Relaxed structures: Zr4GaCdC2

In Zr4GaCdC2, every Ga atom was replaced by Al, Zn, Ge or In. Each began in the structure of Zr4GaCdC2, and the atoms and the lattice relaxed within its symmetry.

Zr4AlCdC2 (P-6m2), relaxed in r2SCAN (VASP):
{"group": "P-6m2", "cell": {"a": 3.325, "c": 14.947}, "sites": [["Al", "1a", 0, 0, 0], ["C", "2i", "2/3", "1/3", 0.2441], ["Cd", "1d", "1/3", "2/3", 0.5], ["Zr", "2g", 0, 0, 0.3276], ["Zr", "2h", "1/3", "2/3", 0.1588]]}

Zr4AlCdC2 (P-6m2), relaxed in PBEsol (VASP):
{"group": "P-6m2", "cell": {"a": 3.295, "c": 14.832}, "sites": [["Al", "1a", 0, 0, 0], ["C", "2i", "2/3", "1/3", 0.2446], ["Cd", "1d", "1/3", "2/3", 0.5], ["Zr", "2g", 0, 0, 0.3284], ["Zr", "2h", "1/3", "2/3", 0.1596]]}

Zr4ZnCdC2 (P-6m2), relaxed in PBEsol (VASP):
{"group": "P-6m2", "cell": {"a": 3.291, "c": 14.691}, "sites": [["C", "2i", "2/3", "1/3", 0.2422], ["Cd", "1d", "1/3", "2/3", 0.5], ["Zn", "1a", 0, 0, 0], ["Zr", "2g", 0, 0, 0.3271], ["Zr", "2h", "1/3", "2/3", 0.156]]}

Zr4GeCdC2 (P-6m2), relaxed in r2SCAN (VASP):
{"group": "P-6m2", "cell": {"a": 3.342, "c": 14.469}, "sites": [["C", "2i", "2/3", "1/3", 0.2378], ["Cd", "1d", "1/3", "2/3", 0.5], ["Ge", "1a", 0, 0, 0], ["Zr", "2g", 0, 0, 0.3239], ["Zr", "2h", "1/3", "2/3", 0.1496]]}

Zr4GeCdC2 (P-6m2), relaxed in PBEsol (VASP):
{"group": "P-6m2", "cell": {"a": 3.305, "c": 14.385}, "sites": [["C", "2i", "2/3", "1/3", 0.2387], ["Cd", "1d", "1/3", "2/3", 0.5], ["Ge", "1a", 0, 0, 0], ["Zr", "2g", 0, 0, 0.3246], ["Zr", "2h", "1/3", "2/3", 0.1503]]}

Zr4InCdC2 (P-6m2), relaxed in PBEsol (VASP):
{"group": "P-6m2", "cell": {"a": 3.316, "c": 15.037}, "sites": [["C", "2i", "2/3", "1/3", 0.2488], ["Cd", "1d", "1/3", "2/3", 0.5], ["In", "1a", 0, 0, 0], ["Zr", "2g", 0, 0, 0.3314], ["Zr", "2h", "1/3", "2/3", 0.1666]]}
